Relaxed structures: PdGeSe4

Biaxial strain was applied to PdGeSe4 in the (100) plane. Positive strain is tensile. Indices refer to the conventional cell of the ordered crystal (P2/m). The atoms and the rest of the lattice relaxed, so that the only stress is the imposed one.

PdGeSe4 (P2/m), relaxed in r2SCAN+D3(BJ) (VASP):
{"group": "P2/m", "cell": {"a": 6.254, "b": 3.627, "c": 6.26, "beta": 108.94}, "sites": [["Ge", "1f", 0, 0.5, 0.5], ["Pd", "1a", 0, 0, 0], ["Se", "2m", 0.244, 0, 0.7508], ["Se", "2n", 0.2336, 0.5, 0.2409]]}

PdGeSe4 (P2/m), relaxed in rev-vdW-DF2 (VASP):
{"group": "P2/m", "cell": {"a": 6.057, "b": 3.668, "c": 6.336, "beta": 109.3}, "sites": [["Ge", "1f", 0, 0.5, 0.5], ["Pd", "1a", 0, 0, 0], ["Se", "2m", 0.2551, 0, 0.7545], ["Se", "2n", 0.2439, 0.5, 0.2404]]}

PdGeSe4 (P2/m), +1% biaxial strain in the (100) plane, relaxed in r2SCAN+D3(BJ) (VASP):
{"group": "P2/m", "cell": {"a": 6.177, "b": 3.663, "c": 6.322, "beta": 109.14}, "sites": [["Ge", "1f", 0, 0.5, 0.5], ["Pd", "1a", 0, 0, 0], ["Se", "2m", 0.2452, 0, 0.7506], ["Se", "2n", 0.2342, 0.5, 0.2398]]}

PdGeSe4 (P2/m), +1% biaxial strain in the (100) plane, relaxed in rev-vdW-DF2 (VASP):
{"group": "P2/m", "cell": {"a": 5.997, "b": 3.704, "c": 6.4, "beta": 109.38}, "sites": [["Ge", "1f", 0, 0.5, 0.5], ["Pd", "1a", 0, 0, 0], ["Se", "2m", 0.2557, 0, 0.7538], ["Se", "2n", 0.2438, 0.5, 0.2387]]}

PdGeSe4 (P2/m), +2% biaxial strain in the (100) plane, relaxed in r2SCAN+D3(BJ) (VASP):
{"group": "P2/m", "cell": {"a": 6.113, "b": 3.699, "c": 6.384, "beta": 109.36}, "sites": [["Ge", "1f", 0, 0.5, 0.5], ["Pd", "1a", 0, 0, 0], ["Se", "2m", 0.246, 0, 0.7505], ["Se", "2n", 0.2346, 0.5, 0.2388]]}

PdGeSe4 (P2/m), +2% biaxial strain in the (100) plane, relaxed in rev-vdW-DF2 (VASP):
{"group": "P2/m", "cell": {"a": 5.937, "b": 3.741, "c": 6.463, "beta": 109.31}, "sites": [["Ge", "1f", 0, 0.5, 0.5], ["Pd", "1a", 0, 0, 0], ["Se", "2m", 0.2562, 0, 0.7525], ["Se", "2n", 0.2437, 0.5, 0.2362]]}

PdGeSe4 (P2/m), +3% biaxial strain in the (100) plane, relaxed in r2SCAN+D3(BJ) (VASP):
{"group": "P2/m", "cell": {"a": 6.056, "b": 3.735, "c": 6.446, "beta": 109.58}, "sites": [["Ge", "1f", 0, 0.5, 0.5], ["Pd", "1a", 0, 0, 0], ["Se", "2m", 0.2465, 0, 0.7503], ["Se", "2n", 0.2348, 0.5, 0.2378]]}

PdGeSe4 (P2/m), +3% biaxial strain in the (100) plane, relaxed in rev-vdW-DF2 (VASP):
{"group": "P2/m", "cell": {"a": 5.87, "b": 3.778, "c": 6.527, "beta": 109.05}, "sites": [["Ge", "1f", 0, 0.5, 0.5], ["Pd", "1a", 0, 0, 0], ["Se", "2m", 0.2567, 0, 0.7505], ["Se", "2n", 0.2435, 0.5, 0.233]]}

PdGeSe4 (P2/m), +3% biaxial strain in the (100) plane, other dimensions held, relaxed in r2SCAN+D3(BJ) (VASP):
{"group": "P2/m", "cell": {"a": 6.274, "b": 3.735, "c": 6.447, "beta": 109.45}, "sites": [["Ge", "1f", 0, 0.5, 0.5], ["Pd", "1a", 0, 0, 0], ["Se", "2m", 0.239, 0, 0.7501], ["Se", "2n", 0.2266, 0.5, 0.237]]}

PdGeSe4 (P2/m), +3% biaxial strain in the (100) plane, other dimensions held, relaxed in rev-vdW-DF2 (VASP):
{"group": "P2/m", "cell": {"a": 6.077, "b": 3.778, "c": 6.526, "beta": 109.83}, "sites": [["Ge", "1f", 0, 0.5, 0.5], ["Pd", "1a", 0, 0, 0], ["Se", "2m", 0.2499, 0, 0.754], ["Se", "2n", 0.2367, 0.5, 0.2362]]}
